Relaxed structures: Pb3ZrTi2O9

Biaxial strain was applied to Pb3ZrTi2O9 in the (100) plane. Positive strain is tensile. Indices refer to the conventional cell of the ordered crystal (Pmm2). On the tetragonal axes of the simpler crystal in which Ti and Zr aren't told apart, (100) is of the type {100}. The atoms and the rest of the lattice relaxed, so that the only stress is the imposed one.

Pb3ZrTi2O9 (Pmm2), -2% biaxial strain in the (100) plane, relaxed in r2SCAN (VASP):
{"group": "Pmm2", "cell": {"a": 4.04, "b": 11.593, "c": 4.235}, "sites": [["O", "1b", 0, 0.5, 0.4874], ["O", "1c", 0.5, 0, 0.482], ["O", "1d", 0.5, 0.5, 0.0328], ["O", "2g", 0, 0.1625, 0.5017], ["O", "2h", 0.5, 0.1627, 0.9982], ["O", "2h", 0.5, 0.3227, 0.4862], ["Pb", "1a", 0, 0, 0.1227], ["Pb", "2g", 0, 0.3245, 0.1222], ["Ti", "2h", 0.5, 0.1621, 0.5806], ["Zr", "1d", 0.5, 0.5, 0.5678]]}

Pb3ZrTi2O9 (Pmm2), -2% biaxial strain in the (100) plane, relaxed in PBEsol (VASP):
{"group": "Pmm2", "cell": {"a": 4.025, "b": 11.551, "c": 4.186}, "sites": [["O", "1b", 0, 0.5, 0.4864], ["O", "1c", 0.5, 0, 0.4826], ["O", "1d", 0.5, 0.5, 0.035], ["O", "2g", 0, 0.1625, 0.5046], ["O", "2h", 0.5, 0.1626, 0.003], ["O", "2h", 0.5, 0.3227, 0.4866], ["Pb", "1a", 0, 0, 0.1184], ["Pb", "2g", 0, 0.3244, 0.1178], ["Ti", "2h", 0.5, 0.162, 0.5795], ["Zr", "1d", 0.5, 0.5, 0.5651]]}

Pb3ZrTi2O9 (Pmm2), -1% biaxial strain in the (100) plane, relaxed in r2SCAN (VASP):
{"group": "Pmm2", "cell": {"a": 4.009, "b": 11.711, "c": 4.278}, "sites": [["O", "1b", 0, 0.5, 0.4817], ["O", "1c", 0.5, 0, 0.484], ["O", "1d", 0.5, 0.5, 0.0302], ["O", "2g", 0, 0.1625, 0.4982], ["O", "2h", 0.5, 0.1628, 0.9943], ["O", "2h", 0.5, 0.3229, 0.4881], ["Pb", "1a", 0, 0, 0.127], ["Pb", "2g", 0, 0.3247, 0.1262], ["Ti", "2h", 0.5, 0.1622, 0.5818], ["Zr", "1d", 0.5, 0.5, 0.5703]]}

Pb3ZrTi2O9 (Pmm2), -1% biaxial strain in the (100) plane, relaxed in PBEsol (VASP):
{"group": "Pmm2", "cell": {"a": 3.995, "b": 11.669, "c": 4.229}, "sites": [["O", "1b", 0, 0.5, 0.4801], ["O", "1c", 0.5, 0, 0.4848], ["O", "1d", 0.5, 0.5, 0.0328], ["O", "2g", 0, 0.1625, 0.5007], ["O", "2h", 0.5, 0.1627, 0.9989], ["O", "2h", 0.5, 0.3229, 0.4889], ["Pb", "1a", 0, 0, 0.123], ["Pb", "2g", 0, 0.3245, 0.1221], ["Ti", "2h", 0.5, 0.1621, 0.5806], ["Zr", "1d", 0.5, 0.5, 0.5676]]}

Pb3ZrTi2O9 (Pmm2), +1% biaxial strain in the (100) plane, relaxed in r2SCAN (VASP):
{"group": "Pmm2", "cell": {"a": 3.949, "b": 11.948, "c": 4.365}, "sites": [["O", "1b", 0, 0.5, 0.4719], ["O", "1c", 0.5, 0, 0.4873], ["O", "1d", 0.5, 0.5, 0.0247], ["O", "2g", 0, 0.1626, 0.4913], ["O", "2h", 0.5, 0.1631, 0.9863], ["O", "2h", 0.5, 0.3233, 0.4914], ["Pb", "1a", 0, 0, 0.1357], ["Pb", "2g", 0, 0.325, 0.1347], ["Ti", "2h", 0.5, 0.1624, 0.5838], ["Zr", "1d", 0.5, 0.5, 0.5761]]}

Pb3ZrTi2O9 (Pmm2), +1% biaxial strain in the (100) plane, relaxed in PBEsol (VASP):
{"group": "Pmm2", "cell": {"a": 3.934, "b": 11.904, "c": 4.314}, "sites": [["O", "1b", 0, 0.5, 0.4693], ["O", "1c", 0.5, 0, 0.4886], ["O", "1d", 0.5, 0.5, 0.0278], ["O", "2g", 0, 0.1625, 0.4932], ["O", "2h", 0.5, 0.163, 0.9906], ["O", "2h", 0.5, 0.3234, 0.4926], ["Pb", "1a", 0, 0, 0.1322], ["Pb", "2g", 0, 0.325, 0.1305], ["Ti", "2h", 0.5, 0.1623, 0.5828], ["Zr", "1d", 0.5, 0.5, 0.5731]]}

Pb3ZrTi2O9 (Pmm2), +2% biaxial strain in the (100) plane, relaxed in r2SCAN (VASP) (doubtful):
{"group": "Pmm2", "cell": {"a": 3.92, "b": 12.066, "c": 4.408}, "sites": [["O", "1b", 0, 0.5, 0.4669], ["O", "1c", 0.5, 0, 0.4889], ["O", "1d", 0.5, 0.5, 0.0214], ["O", "2g", 0, 0.1626, 0.4882], ["O", "2h", 0.5, 0.1632, 0.9824], ["O", "2h", 0.5, 0.3235, 0.4929], ["Pb", "1a", 0, 0, 0.1402], ["Pb", "2g", 0, 0.3252, 0.1387], ["Ti", "2h", 0.5, 0.1625, 0.5851], ["Zr", "1d", 0.5, 0.5, 0.5787]]}

Pb3ZrTi2O9 (Pmm2), +2% biaxial strain in the (100) plane, relaxed in PBEsol (VASP):
{"group": "Pmm2", "cell": {"a": 3.905, "b": 12.022, "c": 4.357}, "sites": [["O", "1b", 0, 0.5, 0.4643], ["O", "1c", 0.5, 0, 0.4902], ["O", "1d", 0.5, 0.5, 0.0249], ["O", "2g", 0, 0.1626, 0.4896], ["O", "2h", 0.5, 0.1631, 0.9866], ["O", "2h", 0.5, 0.3236, 0.4942], ["Pb", "1a", 0, 0, 0.1368], ["Pb", "2g", 0, 0.3252, 0.1349], ["Ti", "2h", 0.5, 0.1624, 0.584], ["Zr", "1d", 0.5, 0.5, 0.5761]]}

Pb3ZrTi2O9 (Pmm2), +2% biaxial strain in the (100) plane, other dimensions held, relaxed in r2SCAN (VASP):
{"group": "Pmm2", "cell": {"a": 3.979, "b": 12.066, "c": 4.408}, "sites": [["O", "1b", 0, 0.5, 0.4733], ["O", "1c", 0.5, 0, 0.4864], ["O", "1d", 0.5, 0.5, 0.0197], ["O", "2g", 0, 0.1626, 0.4891], ["O", "2h", 0.5, 0.1632, 0.9801], ["O", "2h", 0.5, 0.3233, 0.4904], ["Pb", "1a", 0, 0, 0.1436], ["Pb", "2g", 0, 0.325, 0.1421], ["Ti", "2h", 0.5, 0.1625, 0.5838], ["Zr", "1d", 0.5, 0.5, 0.5767]]}

Pb3ZrTi2O9 (Pmm2), +2% biaxial strain in the (100) plane, other dimensions held, relaxed in PBEsol (VASP):
{"group": "Pmm2", "cell": {"a": 3.963, "b": 12.022, "c": 4.357}, "sites": [["O", "1b", 0, 0.5, 0.4711], ["O", "1c", 0.5, 0, 0.4876], ["O", "1d", 0.5, 0.5, 0.0231], ["O", "2g", 0, 0.1626, 0.4907], ["O", "2h", 0.5, 0.1631, 0.9843], ["O", "2h", 0.5, 0.3234, 0.4915], ["Pb", "1a", 0, 0, 0.1405], ["Pb", "2g", 0, 0.3251, 0.1381], ["Ti", "2h", 0.5, 0.1624, 0.5827], ["Zr", "1d", 0.5, 0.5, 0.5735]]}
